Relaxed structures: Ni

In pure Ni, one Ni atom in 27 was replaced by C, Mn or Zn. All runs used one cell of 27 atoms, in which the atoms and the lattice relaxed.

C substituting for Ni in Ni (Fm-3m), 1 in 27, spin-polarized, relaxed in PBE:
{"group": "I4mm", "cell": {"a": 7.496, "c": 10.543}, "sites": [["C", "2a", 0, 0, 0.8486], ["Ni", "2a", 0, 0, 0.3379], ["Ni", "2a", 0, 0, 0.6689], ["Ni", "8c", 0.1639, 0.1639, 0.1692], ["Ni", "8c", 0.1671, 0.1671, 0.5069], ["Ni", "8c", 0.1714, 0.1714, 0.8411], ["Ni", "8d", 0, 0.3331, 0.3385], ["Ni", "8d", 0, 0.3335, 0.0069], ["Ni", "8d", 0, 0.3369, 0.6705]]}

Zn substituting for Ni in Ni (Fm-3m), 1 in 27, spin-polarized, relaxed in PBE:
{"group": "Fm-3m", "cell": {"a": 10.581}, "sites": [["Ni", "24e", 0, 0, 0.333], ["Ni", "32f", 0.1668, 0.1668, 0.3332], ["Ni", "48h", 0, 0.1675, 0.1675], ["Zn", "4a", 0, 0, 0]]}
